Relaxed structures: ScCo2

In ScCo2, every Co atom was replaced by Al, Fe, Ni or Ir. Each began in the structure of ScCo2, and the atoms and the lattice relaxed within its symmetry.

ScAl2 (Fd-3m), held on the lattice of ScCo2, relaxed in PBEsol:
{"group": "Fd-3m", "origin": 2, "cell": {"a": 6.775}, "sites": [["Al", "16c", 0, 0, 0], ["Sc", "8b", 0.125, 0.125, 0.625]]}
